Relaxed structures: Nb5Ir7

A uniaxial stress strained Nb5Ir7 along [010]. Positive strain is tensile. Indices refer to the conventional cell of the ordered crystal (Pmm2). On the hexagonal axes of the simpler crystal in which Nb and Ir aren't told apart, [010] is of the type <0001>. The atoms and the rest of the lattice relaxed, so that the only stress is the imposed one.

Nb5Ir7 (Pmm2), relaxed in r2SCAN (VASP):
{"group": "Pmm2", "cell": {"a": 2.826, "b": 13.711, "c": 4.832}, "sites": [["Ir", "1b", 0, 0.5, 0.0697], ["Ir", "1c", 0.5, 0, 0.5086], ["Ir", "1d", 0.5, 0.5, 0.5569], ["Ir", "2h", 0.5, 0.1701, 0.873], ["Ir", "2h", 0.5, 0.3365, 0.2243], ["Nb", "1a", 0, 0, 0.0003], ["Nb", "2g", 0, 0.1658, 0.3771], ["Nb", "2g", 0, 0.3402, 0.7379]]}

Nb5Ir7 (Pmm2), relaxed in PBEsol (VASP):
{"group": "Pmm2", "cell": {"a": 2.808, "b": 13.614, "c": 4.803}, "sites": [["Ir", "1b", 0, 0.5, 0.0661], ["Ir", "1c", 0.5, 0, 0.514], ["Ir", "1d", 0.5, 0.5, 0.5554], ["Ir", "2h", 0.5, 0.1697, 0.8749], ["Ir", "2h", 0.5, 0.3367, 0.222], ["Nb", "1a", 0, 0, 0.0069], ["Nb", "2g", 0, 0.1655, 0.3783], ["Nb", "2g", 0, 0.3393, 0.7336]]}

Nb5Ir7 (Pmm2), -2.4% uniaxial strain along [010], relaxed in r2SCAN (VASP):
{"group": "Pmm2", "cell": {"a": 2.849, "b": 13.382, "c": 4.866}, "sites": [["Ir", "1b", 0, 0.5, 0.0701], ["Ir", "1c", 0.5, 0, 0.5121], ["Ir", "1d", 0.5, 0.5, 0.5565], ["Ir", "2h", 0.5, 0.1693, 0.8723], ["Ir", "2h", 0.5, 0.3359, 0.2222], ["Nb", "1a", 0, 0, 0.0031], ["Nb", "2g", 0, 0.1656, 0.3767], ["Nb", "2g", 0, 0.3393, 0.738]]}

Nb5Ir7 (Pmm2), -2.4% uniaxial strain along [010], relaxed in PBEsol (VASP):
{"group": "Pmm2", "cell": {"a": 2.828, "b": 13.287, "c": 4.838}, "sites": [["Ir", "1b", 0, 0.5, 0.0666], ["Ir", "1c", 0.5, 0, 0.5164], ["Ir", "1d", 0.5, 0.5, 0.555], ["Ir", "2h", 0.5, 0.169, 0.8743], ["Ir", "2h", 0.5, 0.3361, 0.2202], ["Nb", "1a", 0, 0, 0.009], ["Nb", "2g", 0, 0.1656, 0.3781], ["Nb", "2g", 0, 0.3385, 0.7339]]}

Nb5Ir7 (Pmm2), -1.2% uniaxial strain along [010], relaxed in r2SCAN (VASP):
{"group": "Pmm2", "cell": {"a": 2.837, "b": 13.547, "c": 4.849}, "sites": [["Ir", "1b", 0, 0.5, 0.0697], ["Ir", "1c", 0.5, 0, 0.5109], ["Ir", "1d", 0.5, 0.5, 0.5567], ["Ir", "2h", 0.5, 0.1697, 0.8728], ["Ir", "2h", 0.5, 0.3363, 0.223], ["Nb", "1a", 0, 0, 0.0022], ["Nb", "2g", 0, 0.1657, 0.3769], ["Nb", "2g", 0, 0.3396, 0.7377]]}

Nb5Ir7 (Pmm2), -1.2% uniaxial strain along [010], relaxed in PBEsol (VASP):
{"group": "Pmm2", "cell": {"a": 2.817, "b": 13.45, "c": 4.82}, "sites": [["Ir", "1b", 0, 0.5, 0.0662], ["Ir", "1c", 0.5, 0, 0.5155], ["Ir", "1d", 0.5, 0.5, 0.5553], ["Ir", "2h", 0.5, 0.1693, 0.8747], ["Ir", "2h", 0.5, 0.3364, 0.221], ["Nb", "1a", 0, 0, 0.0082], ["Nb", "2g", 0, 0.1655, 0.3782], ["Nb", "2g", 0, 0.3389, 0.7335]]}

Nb5Ir7 (Pmm2), +1.2% uniaxial strain along [010], relaxed in r2SCAN (VASP):
{"group": "Pmm2", "cell": {"a": 2.816, "b": 13.876, "c": 4.818}, "sites": [["Ir", "1b", 0, 0.5, 0.0698], ["Ir", "1c", 0.5, 0, 0.5054], ["Ir", "1d", 0.5, 0.5, 0.5567], ["Ir", "2h", 0.5, 0.1705, 0.8731], ["Ir", "2h", 0.5, 0.3365, 0.2259], ["Nb", "1a", 0, 0, 0.9974], ["Nb", "2g", 0, 0.1661, 0.3775], ["Nb", "2g", 0, 0.3408, 0.7389]]}

Nb5Ir7 (Pmm2), +1.2% uniaxial strain along [010], relaxed in PBEsol (VASP):
{"group": "Pmm2", "cell": {"a": 2.799, "b": 13.777, "c": 4.788}, "sites": [["Ir", "1b", 0, 0.5, 0.0661], ["Ir", "1c", 0.5, 0, 0.5122], ["Ir", "1d", 0.5, 0.5, 0.5553], ["Ir", "2h", 0.5, 0.1702, 0.8751], ["Ir", "2h", 0.5, 0.3368, 0.2231], ["Nb", "1a", 0, 0, 0.0052], ["Nb", "2g", 0, 0.1655, 0.3784], ["Nb", "2g", 0, 0.3398, 0.7341]]}

Nb5Ir7 (Pmm2), +2.4% uniaxial strain along [010], relaxed in r2SCAN (VASP):
{"group": "Pmm2", "cell": {"a": 2.807, "b": 14.04, "c": 4.802}, "sites": [["Ir", "1b", 0, 0.5, 0.0701], ["Ir", "1c", 0.5, 0, 0.5017], ["Ir", "1d", 0.5, 0.5, 0.5566], ["Ir", "2h", 0.5, 0.171, 0.8732], ["Ir", "2h", 0.5, 0.3364, 0.228], ["Nb", "1a", 0, 0, 0.9938], ["Nb", "2g", 0, 0.1664, 0.3775], ["Nb", "2g", 0, 0.3415, 0.7402]]}

Nb5Ir7 (Pmm2), +2.4% uniaxial strain along [010], relaxed in PBEsol (VASP):
{"group": "Pmm2", "cell": {"a": 2.791, "b": 13.94, "c": 4.773}, "sites": [["Ir", "1b", 0, 0.5, 0.0662], ["Ir", "1c", 0.5, 0, 0.51], ["Ir", "1d", 0.5, 0.5, 0.5552], ["Ir", "2h", 0.5, 0.1707, 0.8753], ["Ir", "2h", 0.5, 0.3369, 0.2242], ["Nb", "1a", 0, 0, 0.0031], ["Nb", "2g", 0, 0.1656, 0.3786], ["Nb", "2g", 0, 0.3404, 0.7346]]}

Nb5Ir7 (Pmm2), +2.4% uniaxial strain along [010], other dimensions held, relaxed in r2SCAN (VASP):
{"group": "Pmm2", "cell": {"a": 2.826, "b": 14.04, "c": 4.833}, "sites": [["Ir", "1b", 0, 0.5, 0.0713], ["Ir", "1c", 0.5, 0, 0.5009], ["Ir", "1d", 0.5, 0.5, 0.5566], ["Ir", "2h", 0.5, 0.171, 0.8726], ["Ir", "2h", 0.5, 0.3363, 0.228], ["Nb", "1a", 0, 0, 0.9923], ["Nb", "2g", 0, 0.1664, 0.3774], ["Nb", "2g", 0, 0.3418, 0.7415]]}

Nb5Ir7 (Pmm2), +2.4% uniaxial strain along [010], other dimensions held, relaxed in PBEsol (VASP):
{"group": "Pmm2", "cell": {"a": 2.808, "b": 13.94, "c": 4.803}, "sites": [["Ir", "1b", 0, 0.5, 0.0674], ["Ir", "1c", 0.5, 0, 0.5091], ["Ir", "1d", 0.5, 0.5, 0.5553], ["Ir", "2h", 0.5, 0.1707, 0.8748], ["Ir", "2h", 0.5, 0.3369, 0.2243], ["Nb", "1a", 0, 0, 0.0017], ["Nb", "2g", 0, 0.1656, 0.3784], ["Nb", "2g", 0, 0.3406, 0.7358]]}
